Relaxed structures: In2GaAlSb4

Biaxial strain was applied to In2GaAlSb4 in the (001) plane. Positive strain is tensile. Indices refer to the conventional cell of the ordered crystal (Pmm2). On the tetragonal axes of the simpler crystal in which Al and Ga aren't told apart, (001) is of the type {001}. The atoms and the rest of the lattice relaxed, so that the only stress is the imposed one.

In2GaAlSb4 (Pmm2), -1% biaxial strain in the (001) plane, relaxed in PBEsol (VASP):
{"group": "Pmm2", "cell": {"a": 4.43, "b": 8.862, "c": 6.387}, "sites": [["Al", "1b", 0, 0.5, 0.0007], ["Ga", "1a", 0, 0, 0.9994], ["In", "2h", 0.5, 0.2488, 0.5], ["Sb", "1c", 0.5, 0, 0.2317], ["Sb", "1d", 0.5, 0.5, 0.2353], ["Sb", "2g", 0, 0.2489, 0.7665]]}

In2GaAlSb4 (Pmm2), +1% biaxial strain in the (001) plane, relaxed in PBEsol (VASP):
{"group": "Pmm2", "cell": {"a": 4.52, "b": 9.041, "c": 6.257}, "sites": [["Al", "1b", 0, 0.5, 0.0003], ["Ga", "1a", 0, 0, 0.9997], ["In", "2h", 0.5, 0.2491, 0.5], ["Sb", "1c", 0.5, 0, 0.232], ["Sb", "1d", 0.5, 0.5, 0.2345], ["Sb", "2g", 0, 0.2488, 0.7667]]}

In2GaAlSb4 (Pmm2), +2% biaxial strain in the (001) plane, relaxed in PBEsol (VASP):
{"group": "Pmm2", "cell": {"a": 4.564, "b": 9.131, "c": 6.194}, "sites": [["Al", "1b", 0, 0.5, 0], ["Ga", "1a", 0, 0, 0], ["In", "2h", 0.5, 0.2492, 0.5], ["Sb", "1c", 0.5, 0, 0.2322], ["Sb", "1d", 0.5, 0.5, 0.2343], ["Sb", "2g", 0, 0.2487, 0.7667]]}

In2GaAlSb4 (Pmm2), +2% biaxial strain in the (001) plane, other dimensions held, relaxed in PBEsol (VASP):
{"group": "Pmm2", "cell": {"a": 4.564, "b": 9.131, "c": 6.318}, "sites": [["Al", "1b", 0, 0.5, 0.0003], ["Ga", "1a", 0, 0, 0.9998], ["In", "2h", 0.5, 0.2492, 0.5], ["Sb", "1c", 0.5, 0, 0.2324], ["Sb", "1d", 0.5, 0.5, 0.2346], ["Sb", "2g", 0, 0.2488, 0.7665]]}
